Relaxed structures: MgPd3Ag2

In MgPd3Ag2, every Ag atom was replaced by Co or Pt. Each began in the structure of MgPd3Ag2, and the atoms and the lattice relaxed within its symmetry.

MgPd3Ag2 (P-3m1), relaxed in GAM (VASP):
{"group": "P-3m1", "cell": {"a": 4.598, "c": 5.65}, "sites": [["Ag", "2d", "1/3", "2/3", 0.6571], ["Mg", "1a", 0, 0, 0], ["Pd", "1b", 0, 0, 0.5], ["Pd", "2d", "1/3", "2/3", 0.1551]]}

MgPd3Co2 (P-3m1), spin-polarized, unstable to distortion according to a learned potential, relaxed in PBEsol (our DFT code):
{"group": "P-3m1", "cell": {"a": 4.244, "c": 5.219}, "sites": [["Co", "2d", "1/3", "2/3", 0.6382], ["Mg", "1a", 0, 0, 0], ["Pd", "1b", 0, 0, 0.5], ["Pd", "2d", "1/3", "2/3", 0.1569]]}

MgPd3Co2 (P-3m1), spin-polarized, unstable to distortion according to a learned potential, relaxed in HSE06 (our DFT code):
{"group": "P-3m1", "cell": {"a": 4.345, "c": 5.304}, "sites": [["Co", "2d", "1/3", "2/3", 0.6633], ["Mg", "1a", 0, 0, 0], ["Pd", "1b", 0, 0, 0.5], ["Pd", "2d", "1/3", "2/3", 0.1696]]}

MgPd3Pt2 (P-3m1), unstable to distortion according to a learned potential, relaxed in PBEsol (our DFT code):
{"group": "P-3m1", "cell": {"a": 4.403, "c": 5.362}, "sites": [["Mg", "1a", 0, 0, 0], ["Pd", "1b", 0, 0, 0.5], ["Pd", "2d", "1/3", "2/3", 0.145], ["Pt", "2d", "1/3", "2/3", 0.6421]]}

MgPd3Pt2 (P-3m1), unstable to distortion according to a learned potential, relaxed in GAM (VASP):
{"group": "P-3m1", "cell": {"a": 4.513, "c": 5.509}, "sites": [["Mg", "1a", 0, 0, 0], ["Pd", "1b", 0, 0, 0.5], ["Pd", "2d", "1/3", "2/3", 0.149], ["Pt", "2d", "1/3", "2/3", 0.6436]]}

MgPd3Pt2 (P-3m1), unstable to distortion according to a learned potential, relaxed in HSE06 (our DFT code):
{"group": "P-3m1", "cell": {"a": 4.429, "c": 5.385}, "sites": [["Mg", "1a", 0, 0, 0], ["Pd", "1b", 0, 0, 0.5], ["Pd", "2d", "1/3", "2/3", 0.1456], ["Pt", "2d", "1/3", "2/3", 0.6403]]}

MgPd3Pt2 (P-3m1), held on the lattice of MgPd3Ag2, relaxed in r2SCAN (our DFT code):
{"group": "P-3m1", "cell": {"a": 4.476, "c": 5.498}, "sites": [["Mg", "1a", 0, 0, 0], ["Pd", "1b", 0, 0, 0.5], ["Pd", "2d", "1/3", "2/3", 0.1455], ["Pt", "2d", "1/3", "2/3", 0.6414]]}

MgPd3Pt2 (P-3m1), held on the lattice of MgPd3Ag2, relaxed in PBEsol (our DFT code):
{"group": "P-3m1", "cell": {"a": 4.442, "c": 5.45}, "sites": [["Mg", "1a", 0, 0, 0], ["Pd", "1b", 0, 0, 0.5], ["Pd", "2d", "1/3", "2/3", 0.1456], ["Pt", "2d", "1/3", "2/3", 0.6409]]}

MgPd3Pt2 (P-3m1), held on the lattice of MgPd3Ag2, relaxed in HSE06 (our DFT code):
{"group": "P-3m1", "cell": {"a": 4.491, "c": 5.531}, "sites": [["Mg", "1a", 0, 0, 0], ["Pd", "1b", 0, 0, 0.5], ["Pd", "2d", "1/3", "2/3", 0.1459], ["Pt", "2d", "1/3", "2/3", 0.637]]}
